Relaxed structures: SiC

The amount of W in SiC was varied, by putting it in place of one Si atom (site 4 of 8) in cells of 48 and 16 atoms. In each cell the atoms and the lattice relaxed.

W substituting for Si (site 4 of 8) in SiC (R3m), 4.17% W, spin-polarized, relaxed in r2SCAN:
48
Lattice="4.646 -2.6824 0 -4.646 -2.6823 0 1.5486 -0.8941 -20.2135" pbc="T T T"
C -1.549 -2.682 -19.649
C 1.549 -2.682 -19.58
C 4.646 -2.682 -19.58
Si 1.549 -2.682 -17.683
Si 4.646 -2.682 -17.683
W -1.549 -2.682 -17.574
C 1.412 -4.392 -16.977
C 3.097 -1.946 -16.978
C 0.136 -1.71 -16.978
Si 1.512 -4.45 -15.101
Si 0.037 -1.767 -15.101
Si 3.097 -1.83 -15.101
C -1.549 -2.682 -14.533
C 1.549 -2.682 -14.447
C 4.646 -2.682 -14.447
Si -1.549 -2.682 -12.604
Si 1.549 -2.682 -12.572
Si 4.646 -2.682 -12.572
C -3.093 -3.574 -11.961
C -0.004 -3.574 -11.961
C 3.097 -3.582 -11.961
Si -3.094 -3.575 -10.07
Si -0.003 -3.575 -10.07
Si 3.097 -3.58 -10.07
C 1.547 -4.47 -9.448
C 0.001 -1.787 -9.449
C 3.097 -1.79 -9.449
Si 1.548 -4.47 -7.557
Si 0.001 -1.788 -7.558
Si 3.097 -1.789 -7.558
C -1.548 -2.683 -6.936
C 1.549 -2.682 -6.935
C 4.646 -2.683 -6.935
Si -1.549 -2.682 -5.045
Si 1.549 -2.682 -5.045
Si 4.646 -2.682 -5.045
C -3.097 -3.575 -4.425
C 0.001 -3.577 -4.425
C 3.096 -3.577 -4.425
Si -3.097 -3.574 -2.529
Si 0.002 -3.577 -2.529
Si 3.096 -3.577 -2.529
C -1.543 -2.686 -1.903
C 1.549 -2.676 -1.903
C 4.64 -2.686 -1.903
Si -1.544 -2.685 -0.01
Si 1.549 -2.677 -0.01
Si 4.641 -2.685 -0.01

W substituting for Si (site 4 of 8) in SiC (R3m), 4.17% W, spin-polarized, relaxed in PBEsol:
48
Lattice="4.642 -2.6801 0.0003 -4.6421 -2.6801 -0.0001 1.5465 -0.8929 -20.2118" pbc="T T T"
C -1.548 -2.68 -19.638
C 1.547 -2.68 -19.582
C 4.641 -2.68 -19.582
Si 1.546 -2.679 -17.694
Si 4.641 -2.68 -17.694
W -1.55 -2.679 -17.588
C 1.428 -4.398 -16.978
C 3.093 -1.921 -16.978
C 0.116 -1.718 -16.978
Si 1.517 -4.449 -15.098
Si 0.029 -1.769 -15.098
Si 3.094 -1.821 -15.098
C -1.548 -2.68 -14.521
C 1.547 -2.68 -14.451
C 4.642 -2.68 -14.451
Si -1.548 -2.68 -12.598
Si 1.547 -2.68 -12.571
Si 4.642 -2.68 -12.571
C -3.091 -3.571 -11.96
C -0.004 -3.571 -11.96
C 3.094 -3.578 -11.96
Si -3.092 -3.572 -10.068
Si -0.003 -3.572 -10.068
Si 3.094 -3.576 -10.068
C 1.546 -4.466 -9.446
C 0.001 -1.786 -9.447
C 3.095 -1.788 -9.447
Si 1.547 -4.466 -7.555
Si 0 -1.786 -7.555
Si 3.095 -1.787 -7.555
C -1.547 -2.68 -6.934
C 1.547 -2.68 -6.933
C 4.642 -2.68 -6.933
Si -1.547 -2.68 -5.043
Si 1.547 -2.68 -5.042
Si 4.642 -2.68 -5.042
C -3.094 -3.572 -4.423
C 0.001 -3.574 -4.423
C 3.094 -3.574 -4.423
Si -3.095 -3.571 -2.527
Si 0.002 -3.574 -2.527
Si 3.093 -3.574 -2.527
C -1.543 -2.683 -1.901
C 1.547 -2.674 -1.901
C 4.637 -2.683 -1.901
Si -1.54 -2.684 -0.01
Si 1.547 -2.672 -0.009
Si 4.635 -2.684 -0.009

W substituting for Si (site 4 of 8) in SiC (R3m), 4.17% W, spin-polarized, relaxed in HSE06:
48
Lattice="4.6388 -2.6782 -0.0001 -4.6388 -2.6782 0 1.5465 -0.8929 -20.1687" pbc="T T T"
C -1.546 -2.678 -19.596
C 1.546 -2.678 -19.539
C 4.639 -2.678 -19.539
Si 1.547 -2.678 -17.649
Si 4.639 -2.678 -17.649
W -1.546 -2.678 -17.518
C 1.409 -4.384 -16.942
C 3.093 -1.945 -16.942
C 0.138 -1.706 -16.942
Si 1.508 -4.442 -15.069
Si 0.038 -1.764 -15.069
Si 3.093 -1.83 -15.069
C -1.546 -2.678 -14.507
C 1.546 -2.678 -14.415
C 4.639 -2.678 -14.415
Si -1.546 -2.678 -12.579
Si 1.546 -2.678 -12.544
Si 4.639 -2.678 -12.544
C -3.088 -3.568 -11.936
C -0.005 -3.568 -11.936
C 3.093 -3.577 -11.937
Si -3.089 -3.569 -10.048
Si -0.003 -3.569 -10.048
Si 3.093 -3.575 -10.048
C 1.545 -4.463 -9.428
C 0.002 -1.785 -9.428
C 3.093 -1.787 -9.428
Si 1.546 -4.463 -7.54
Si 0.001 -1.785 -7.54
Si 3.093 -1.786 -7.54
C -1.546 -2.678 -6.921
C 1.546 -2.678 -6.919
C 4.639 -2.678 -6.919
Si -1.546 -2.678 -5.033
Si 1.546 -2.678 -5.032
Si 4.639 -2.678 -5.032
C -3.092 -3.57 -4.415
C 0.001 -3.571 -4.415
C 3.092 -3.572 -4.415
Si -3.092 -3.569 -2.522
Si 0.002 -3.572 -2.522
Si 3.091 -3.572 -2.522
C -1.541 -2.681 -1.898
C 1.546 -2.672 -1.898
C 4.634 -2.681 -1.898
Si -1.543 -2.68 -0.009
Si 1.546 -2.674 -0.009
Si 4.635 -2.68 -0.009

W substituting for Si (site 4 of 8) in SiC (R3m), 4.17% W, spin-polarized, relaxed in HISS:
48
Lattice="4.6182 -2.6663 -0.0001 -4.6182 -2.6663 0 1.5397 -0.889 -20.0736" pbc="T T T"
C -1.539 -2.666 -19.512
C 1.54 -2.666 -19.445
C 4.619 -2.667 -19.445
Si 1.54 -2.667 -17.561
Si 4.619 -2.667 -17.561
W -1.539 -2.667 -17.436
C 1.398 -4.362 -16.86
C 3.079 -1.942 -16.86
C 0.143 -1.696 -16.86
Si 1.5 -4.421 -14.998
Si 0.04 -1.755 -14.998
Si 3.079 -1.824 -14.998
C -1.539 -2.666 -14.44
C 1.54 -2.666 -14.345
C 4.619 -2.666 -14.346
Si -1.539 -2.666 -12.52
Si 1.54 -2.666 -12.484
Si 4.618 -2.666 -12.484
C -3.074 -3.552 -11.88
C -0.005 -3.552 -11.88
C 3.079 -3.561 -11.88
Si -3.075 -3.553 -10
Si -0.003 -3.553 -10
Si 3.079 -3.559 -10
C 1.538 -4.443 -9.384
C 0.002 -1.777 -9.384
C 3.079 -1.78 -9.384
Si 1.539 -4.443 -7.504
Si 0.001 -1.777 -7.505
Si 3.079 -1.778 -7.505
C -1.539 -2.666 -6.889
C 1.539 -2.666 -6.887
C 4.618 -2.666 -6.887
Si -1.539 -2.666 -5.009
Si 1.539 -2.666 -5.008
Si 4.618 -2.666 -5.008
C -3.079 -3.554 -4.395
C 0.001 -3.556 -4.395
C 3.078 -3.556 -4.395
Si -3.079 -3.553 -2.511
Si 0.002 -3.556 -2.511
Si 3.077 -3.556 -2.511
C -1.534 -2.67 -1.891
C 1.539 -2.66 -1.891
C 4.613 -2.67 -1.891
Si -1.536 -2.668 -0.01
Si 1.539 -2.662 -0.01
Si 4.615 -2.668 -0.01

W substituting for Si (site 4 of 8) in SiC (R3m), 12.5% W, spin-polarized, relaxed in r2SCAN:
16
Lattice="-1.5433 2.6731 0 1.5433 2.6731 0 -1.5433 -0.891 -20.6951" pbc="T T T"
C -1.543 2.673 -20.262
W -1.543 2.673 -18.156
C -1.543 0.891 -17.189
Si -1.543 0.891 -15.29
C -1.543 2.673 -14.667
Si -1.543 2.673 -12.763
C 0 1.782 -12.146
Si 0 1.782 -10.249
C 0 3.564 -9.631
Si 0 3.564 -7.735
C -1.543 2.673 -7.116
Si -1.543 2.673 -5.221
C 0 1.782 -4.605
Si 0 1.782 -2.703
C -1.543 2.673 -2.082
Si -1.543 2.673 -0.179

W substituting for Si (site 4 of 8) in SiC (R3m), 12.5% W, spin-polarized, relaxed in PBEsol:
16
Lattice="-1.5411 2.6692 0 1.5411 2.6692 0 -1.5411 -0.8897 -20.7009" pbc="T T T"
C -1.541 2.669 -20.258
W -1.541 2.669 -18.166
C -1.541 0.89 -17.197
Si -1.541 0.89 -15.293
C -1.541 2.669 -14.67
Si -1.541 2.669 -12.766
C 0 1.779 -12.149
Si 0 1.779 -10.252
C 0 3.559 -9.633
Si 0 3.559 -7.738
C -1.541 2.669 -7.118
Si -1.541 2.669 -5.223
C 0 1.779 -4.605
Si 0 1.779 -2.705
C -1.541 2.669 -2.083
Si -1.541 2.669 -0.181
